Relaxed structures: HfZrO4

Biaxial strain was applied to HfZrO4 in the (001) plane. Positive strain is tensile. Indices refer to the conventional cell of the ordered crystal (Pmmn). On the tetragonal axes of the simpler crystal in which Zr and Hf aren't told apart, (001) is of the type {001}. The atoms and the rest of the lattice relaxed, so that the only stress is the imposed one.

HfZrO4 (Pmmn), +1% biaxial strain in the (001) plane, relaxed in PBEsol (VASP):
{"group": "Pmmn", "origin": 2, "cell": {"a": 3.605, "b": 3.605, "c": 10.267}, "sites": [["Hf", "2a", 0.25, 0.25, 0.1242], ["O", "2b", 0.25, 0.75, 0.0247], ["O", "2b", 0.25, 0.75, 0.2727], ["O", "2b", 0.25, 0.75, 0.5245], ["O", "2b", 0.25, 0.75, 0.7764], ["Zr", "2a", 0.25, 0.25, 0.6258]]}

HfZrO4 (Pmmn), +2% biaxial strain in the (001) plane, relaxed in PBEsol (VASP):
{"group": "Pmmn", "origin": 2, "cell": {"a": 3.64, "b": 3.641, "c": 10.23}, "sites": [["Hf", "2a", 0.25, 0.25, 0.1242], ["O", "2b", 0.25, 0.75, 0.0255], ["O", "2b", 0.25, 0.75, 0.2736], ["O", "2b", 0.25, 0.75, 0.5253], ["O", "2b", 0.25, 0.75, 0.7773], ["Zr", "2a", 0.25, 0.25, 0.6258]]}

HfZrO4 (Pmmn), +2% biaxial strain in the (001) plane, other dimensions held, relaxed in PBEsol (VASP):
{"group": "Pmmn", "origin": 2, "cell": {"a": 3.64, "b": 3.641, "c": 10.308}, "sites": [["Hf", "2a", 0.25, 0.25, 0.1242], ["O", "2b", 0.25, 0.75, 0.0267], ["O", "2b", 0.25, 0.75, 0.2748], ["O", "2b", 0.25, 0.75, 0.5265], ["O", "2b", 0.25, 0.75, 0.7785], ["Zr", "2a", 0.25, 0.25, 0.6258]]}
